Relaxed structures: Si5GeSn4

Hydrostatic pressure was applied to Si5GeSn4. The atoms and the lattice relaxed at each pressure.

Si5GeSn4 (I-4m2), relaxed in PBEsol+D3(BJ) (VASP):
{"group": "I-4m2", "cell": {"a": 4.159, "c": 29.339}, "sites": [["Ge", "2b", 0, 0, 0.5], ["Si", "2d", 0, 0.5, 0.75], ["Si", "4f", 0, 0.5, 0.1472], ["Si", "4f", 0, 0.5, 0.5443], ["Sn", "4e", 0, 0, 0.0959], ["Sn", "4e", 0, 0, 0.3014]]}

Si5GeSn4 (I-4m2), relaxed in SCAN (VASP):
{"group": "I-4m2", "cell": {"a": 4.191, "c": 29.631}, "sites": [["Ge", "2b", 0, 0, 0.5], ["Si", "2d", 0, 0.5, 0.75], ["Si", "4f", 0, 0.5, 0.1472], ["Si", "4f", 0, 0.5, 0.5444], ["Sn", "4e", 0, 0, 0.0959], ["Sn", "4e", 0, 0, 0.3014]]}

Si5GeSn4 (I-4m2), relaxed in PBEsol0+SOC (our DFT code):
{"group": "I-4m2", "cell": {"a": 4.146, "c": 29.4}, "sites": [["Ge", "2b", 0, 0, 0.5], ["Si", "2d", 0, 0.5, 0.75], ["Si", "4f", 0, 0.5, 0.1474], ["Si", "4f", 0, 0.5, 0.5446], ["Sn", "4e", 0, 0, 0.0961], ["Sn", "4e", 0, 0, 0.3013]]}

Si5GeSn4 (I-4m2), relaxed in LDA (CP2K):
{"group": "I-4m2", "cell": {"a": 4.127, "c": 29.112}, "sites": [["Ge", "2b", 0, 0, 0.5], ["Si", "2d", 0, 0.5, 0.75], ["Si", "4f", 0, 0.5, 0.1474], ["Si", "4f", 0, 0.5, 0.5448], ["Sn", "4e", 0, 0, 0.0961], ["Sn", "4e", 0, 0, 0.3013]]}

Si5GeSn4 (I-4m2), at 2 GPa, relaxed in HSE06 (our DFT code):
{"group": "I-4m2", "cell": {"a": 4.147, "c": 29.326}, "sites": [["Ge", "2b", 0, 0, 0.5], ["Si", "2d", 0, 0.5, 0.75], ["Si", "4f", 0, 0.5, 0.1473], ["Si", "4f", 0, 0.5, 0.5445], ["Sn", "4e", 0, 0, 0.096], ["Sn", "4e", 0, 0, 0.3013]]}

Si5GeSn4 (I-4m2), at 2 GPa, relaxed in PBEsol (our DFT code):
{"group": "I-4m2", "cell": {"a": 4.141, "c": 29.212}, "sites": [["Ge", "2b", 0, 0, 0.5], ["Si", "2d", 0, 0.5, 0.75], ["Si", "4f", 0, 0.5, 0.1472], ["Si", "4f", 0, 0.5, 0.5443], ["Sn", "4e", 0, 0, 0.0958], ["Sn", "4e", 0, 0, 0.3014]]}

Si5GeSn4 (I-4m2), at 2 GPa, relaxed in r2SCAN (our DFT code):
{"group": "I-4m2", "cell": {"a": 4.151, "c": 29.348}, "sites": [["Ge", "2b", 0, 0, 0.5], ["Si", "2d", 0, 0.5, 0.75], ["Si", "4f", 0, 0.5, 0.1472], ["Si", "4f", 0, 0.5, 0.5444], ["Sn", "4e", 0, 0, 0.0959], ["Sn", "4e", 0, 0, 0.3014]]}

Si5GeSn4 (I-4m2), at 2 GPa, relaxed in PBEsol+D3(BJ) (VASP):
{"group": "I-4m2", "cell": {"a": 4.121, "c": 29.072}, "sites": [["Ge", "2b", 0, 0, 0.5], ["Si", "2d", 0, 0.5, 0.75], ["Si", "4f", 0, 0.5, 0.1472], ["Si", "4f", 0, 0.5, 0.5442], ["Sn", "4e", 0, 0, 0.0958], ["Sn", "4e", 0, 0, 0.3014]]}

Si5GeSn4 (I-4m2), at 2 GPa, relaxed in SCAN (VASP):
{"group": "I-4m2", "cell": {"a": 4.152, "c": 29.365}, "sites": [["Ge", "2b", 0, 0, 0.5], ["Si", "2d", 0, 0.5, 0.75], ["Si", "4f", 0, 0.5, 0.1472], ["Si", "4f", 0, 0.5, 0.5443], ["Sn", "4e", 0, 0, 0.0959], ["Sn", "4e", 0, 0, 0.3014]]}

Si5GeSn4 (I-4m2), at 2 GPa, relaxed in PBEsol0+SOC (our DFT code):
{"group": "I-4m2", "cell": {"a": 4.11, "c": 29.152}, "sites": [["Ge", "2b", 0, 0, 0.5], ["Si", "2d", 0, 0.5, 0.75], ["Si", "4f", 0, 0.5, 0.1473], ["Si", "4f", 0, 0.5, 0.5445], ["Sn", "4e", 0, 0, 0.096], ["Sn", "4e", 0, 0, 0.3013]]}

Si5GeSn4 (I-4m2), at 2 GPa, relaxed in LDA (CP2K):
{"group": "I-4m2", "cell": {"a": 4.089, "c": 28.854}, "sites": [["Ge", "2b", 0, 0, 0.5], ["Si", "2d", 0, 0.5, 0.75], ["Si", "4f", 0, 0.5, 0.1474], ["Si", "4f", 0, 0.5, 0.5446], ["Sn", "4e", 0, 0, 0.0961], ["Sn", "4e", 0, 0, 0.3013]]}

Si5GeSn4 (I-4m2), at 4 GPa, relaxed in HSE06 (our DFT code):
{"group": "I-4m2", "cell": {"a": 4.113, "c": 29.089}, "sites": [["Ge", "2b", 0, 0, 0.5], ["Si", "2d", 0, 0.5, 0.75], ["Si", "4f", 0, 0.5, 0.1473], ["Si", "4f", 0, 0.5, 0.5444], ["Sn", "4e", 0, 0, 0.096], ["Sn", "4e", 0, 0, 0.3014]]}

Si5GeSn4 (I-4m2), at 4 GPa, relaxed in PBEsol (our DFT code):
{"group": "I-4m2", "cell": {"a": 4.105, "c": 28.964}, "sites": [["Ge", "2b", 0, 0, 0.5], ["Si", "2d", 0, 0.5, 0.75], ["Si", "4f", 0, 0.5, 0.1472], ["Si", "4f", 0, 0.5, 0.5442], ["Sn", "4e", 0, 0, 0.0958], ["Sn", "4e", 0, 0, 0.3014]]}

Si5GeSn4 (I-4m2), at 4 GPa, relaxed in PBEsol+D3(BJ) (VASP):
{"group": "I-4m2", "cell": {"a": 4.087, "c": 28.836}, "sites": [["Ge", "2b", 0, 0, 0.5], ["Si", "2d", 0, 0.5, 0.75], ["Si", "4f", 0, 0.5, 0.1471], ["Si", "4f", 0, 0.5, 0.544], ["Sn", "4e", 0, 0, 0.0957], ["Sn", "4e", 0, 0, 0.3014]]}

Si5GeSn4 (I-4m2), at 4 GPa, relaxed in SCAN (VASP):
{"group": "I-4m2", "cell": {"a": 4.118, "c": 29.131}, "sites": [["Ge", "2b", 0, 0, 0.5], ["Si", "2d", 0, 0.5, 0.75], ["Si", "4f", 0, 0.5, 0.1472], ["Si", "4f", 0, 0.5, 0.5442], ["Sn", "4e", 0, 0, 0.0958], ["Sn", "4e", 0, 0, 0.3014]]}

Si5GeSn4 (I-4m2), at 4 GPa, relaxed in PBEsol0+SOC (our DFT code):
{"group": "I-4m2", "cell": {"a": 4.078, "c": 28.932}, "sites": [["Ge", "2b", 0, 0, 0.5], ["Si", "2d", 0, 0.5, 0.75], ["Si", "4f", 0, 0.5, 0.1473], ["Si", "4f", 0, 0.5, 0.5444], ["Sn", "4e", 0, 0, 0.096], ["Sn", "4e", 0, 0, 0.3014]]}

Si5GeSn4 (I-4m2), at 4 GPa, relaxed in LDA (CP2K):
{"group": "I-4m2", "cell": {"a": 4.056, "c": 28.619}, "sites": [["Ge", "2b", 0, 0, 0.5], ["Si", "2d", 0, 0.5, 0.75], ["Si", "4f", 0, 0.5, 0.1473], ["Si", "4f", 0, 0.5, 0.5445], ["Sn", "4e", 0, 0, 0.096], ["Sn", "4e", 0, 0, 0.3013]]}

Si5GeSn4 (I-4m2), at 8 GPa, relaxed in HSE06 (our DFT code):
{"group": "I-4m2", "cell": {"a": 4.054, "c": 28.682}, "sites": [["Ge", "2b", 0, 0, 0.5], ["Si", "2d", 0, 0.5, 0.75], ["Si", "4f", 0, 0.5, 0.1472], ["Si", "4f", 0, 0.5, 0.5442], ["Sn", "4e", 0, 0, 0.0958], ["Sn", "4e", 0, 0, 0.3014]]}

Si5GeSn4 (I-4m2), at 8 GPa, relaxed in PBEsol (our DFT code):
{"group": "I-4m2", "cell": {"a": 4.045, "c": 28.535}, "sites": [["Ge", "2b", 0, 0, 0.5], ["Si", "2d", 0, 0.5, 0.75], ["Si", "4f", 0, 0.5, 0.1471], ["Si", "4f", 0, 0.5, 0.5439], ["Sn", "4e", 0, 0, 0.0956], ["Sn", "4e", 0, 0, 0.3015]]}

Si5GeSn4 (I-4m2), at 8 GPa, relaxed in r2SCAN (our DFT code):
{"group": "I-4m2", "cell": {"a": 4.057, "c": 28.694}, "sites": [["Ge", "2b", 0, 0, 0.5], ["Si", "2d", 0, 0.5, 0.75], ["Si", "4f", 0, 0.5, 0.1471], ["Si", "4f", 0, 0.5, 0.544], ["Sn", "4e", 0, 0, 0.0957], ["Sn", "4e", 0, 0, 0.3014]]}

Si5GeSn4 (I-4m2), at 8 GPa, relaxed in PBEsol+D3(BJ) (VASP):
{"group": "I-4m2", "cell": {"a": 4.03, "c": 28.425}, "sites": [["Ge", "2b", 0, 0, 0.5], ["Si", "2d", 0, 0.5, 0.75], ["Si", "4f", 0, 0.5, 0.147], ["Si", "4f", 0, 0.5, 0.5438], ["Sn", "4e", 0, 0, 0.0955], ["Sn", "4e", 0, 0, 0.3015]]}

Si5GeSn4 (I-4m2), at 8 GPa, relaxed in SCAN (VASP):
{"group": "I-4m2", "cell": {"a": 4.059, "c": 28.723}, "sites": [["Ge", "2b", 0, 0, 0.5], ["Si", "2d", 0, 0.5, 0.75], ["Si", "4f", 0, 0.5, 0.1471], ["Si", "4f", 0, 0.5, 0.544], ["Sn", "4e", 0, 0, 0.0957], ["Sn", "4e", 0, 0, 0.3014]]}

Si5GeSn4 (I-4m2), at 8 GPa, relaxed in PBEsol0+SOC (our DFT code):
{"group": "I-4m2", "cell": {"a": 4.023, "c": 28.55}, "sites": [["Ge", "2b", 0, 0, 0.5], ["Si", "2d", 0, 0.5, 0.75], ["Si", "4f", 0, 0.5, 0.1472], ["Si", "4f", 0, 0.5, 0.5442], ["Sn", "4e", 0, 0, 0.0959], ["Sn", "4e", 0, 0, 0.3014]]}

Si5GeSn4 (I-4m2), at 8 GPa, relaxed in LDA (CP2K):
{"group": "I-4m2", "cell": {"a": 4.0, "c": 28.218}, "sites": [["Ge", "2b", 0, 0, 0.5], ["Si", "2d", 0, 0.5, 0.75], ["Si", "4f", 0, 0.5, 0.1473], ["Si", "4f", 0, 0.5, 0.5443], ["Sn", "4e", 0, 0, 0.0959], ["Sn", "4e", 0, 0, 0.3014]]}
